Relaxed structures: W4S7Te

In W4S7Te, every W atom was replaced by Mo or Sn. Each began in the structure of W4S7Te, and the atoms and the lattice relaxed within its symmetry.

W4S7Te (P3m1), relaxed in rVV10:
{"group": "P3m1", "cell": {"a": 3.257, "c": 25.426}, "sites": [["S", "1a", 0, 0, 0.0652], ["S", "1a", 0, 0, 0.1887], ["S", "1a", 0, 0, 0.5525], ["S", "1c", "2/3", "1/3", 0.309], ["S", "1c", "2/3", "1/3", 0.4325], ["S", "1c", "2/3", "1/3", 0.8214], ["S", "1c", "2/3", "1/3", 0.9449], ["Te", "1a", 0, 0, 0.6917], ["W", "1a", 0, 0, 0.3707], ["W", "1a", 0, 0, 0.8831], ["W", "1c", "2/3", "1/3", 0.1269], ["W", "1c", "2/3", "1/3", 0.6133]]}

Sn4S7Te (P3m1), unstable to distortion according to a learned potential, relaxed in rVV10:
{"group": "P3m1", "cell": {"a": 3.721, "c": 24.451}, "sites": [["S", "1a", 0, 0, 0.0618], ["S", "1a", 0, 0, 0.1953], ["S", "1a", 0, 0, 0.5448], ["S", "1c", "2/3", "1/3", 0.3004], ["S", "1c", "2/3", "1/3", 0.434], ["S", "1c", "2/3", "1/3", 0.801], ["S", "1c", "2/3", "1/3", 0.9507], ["Sn", "1a", 0, 0, 0.3669], ["Sn", "1a", 0, 0, 0.8887], ["Sn", "1c", "2/3", "1/3", 0.1286], ["Sn", "1c", "2/3", "1/3", 0.6059], ["Te", "1a", 0, 0, 0.7219]]}

Sn4S7Te (P3m1), held on the lattice of W4S7Te, relaxed in rVV10:
{"group": "P3m1", "cell": {"a": 3.258, "c": 25.424}, "sites": [["S", "1a", 0, 0, 0.0606], ["S", "1a", 0, 0, 0.1949], ["S", "1a", 0, 0, 0.5354], ["S", "1c", "2/3", "1/3", 0.2978], ["S", "1c", "2/3", "1/3", 0.432], ["S", "1c", "2/3", "1/3", 0.8209], ["S", "1c", "2/3", "1/3", 0.9566], ["Sn", "1a", 0, 0, 0.3648], ["Sn", "1a", 0, 0, 0.89], ["Sn", "1c", "2/3", "1/3", 0.1278], ["Sn", "1c", "2/3", "1/3", 0.6016], ["Te", "1a", 0, 0, 0.7177]]}
